Cubic Pu4AsP3 from first principles

This crystal was built from PuAs (Fm-3m) by replacing 75% of the As by P in an ordered pattern.

The DFT code relaxed the cell in PBEsol, with the DFT code's soft PAW datasets, plane waves to 420 eV, Gaussian smearing of 0.1 eV. That geometry also served for the hybrid HSE06.

Computing times, on virtual CPUs of a shared AMD EPYC server
Method | k-points | One run
PBEsol | 7×7×7 | 79 s on 1 CPU
r2SCAN | 7×7×7 | 91 s on 1 CPU
HSE06 | 6×6×6 | 2.9 min on 16 CPUs
One run is the wall time to compute the 8-atom cell from scratch, at fixed geometry with those k-points, plus any analysis of its bands, orbitals and charges, which differs between methods.

The formation energy's elemental references include orthorhombic P. In compounds of U, Np and Pu the orbital moment opposes the spin and is usually the larger, so a spin moment doesn't compare with a measured moment. Several 5f metals to which DFT gives moments, such as δ-Pu and UAl2, really have no magnetic order. Spin-orbit coupling is strong in a 5f shell, and a method leaves it out unless its name or settings say otherwise. Energies that count from Pu use its fcc form with parallel spins, and not the stable α phase. PBEsol: Without a Hubbard U, the 5f levels lie too near the Fermi level, and PBEsol's volumes for magnetic 5f compounds are typically 4 to 5% below the measured ones. HSE06: A partly filled 5f shell can settle in one of several states, which need not be the lowest, nor the same in every cell. HSE06 tends to make a metal's bands too wide and its moments too large, so a GGA is often nearer to measurement. Bulk Pu4AsP3 was computed with parallel spins. At its relaxed geometry under PBEsol, the lower of two antiparallel starts ends about 70 meV per magnetic atom higher, and no other order was tried.

The crystal is cubic (Pm-3m). Its primitive cell in POSCAR format:
Pu4AsP3
1.0
0 5.6249 0
0 0 5.6249
5.6249 0 0
P As Pu
3 1 4
Direct
0.5 0.5 0.5
0 0.5 0
0 0 0.5
0.5 0 0
0 0 0
0 0.5 0.5
0.5 0 0.5
0.5 0.5 0

Property | Method and value
Formation energy (eV/atom) | PBEsol gives −1.268
Spin moment per atom (μB) | PBEsol gives 2.47, HSE06 gives 2.49
Volume per atom (Å³) | PBEsol gives 22.25
Bulk modulus (GPa) | PBEsol gives 88

It has no band gap in PBEsol, and the states at the Fermi level are mainly Pu f. It has none in HSE06 either. r2SCAN in a DFT program disagrees on the volume per atom, giving 23.99 Å³.

At 0 K, PBEsol finds no imaginary vibration at the zone centre, though the machine-learned potential SevenNet-0 finds it unstable, with imaginary vibration at the zone centre (down to 30i cm⁻¹). Its PBEsol energy of mixing from PuAs and PuP in the Fm-3m structure is +12 meV/atom.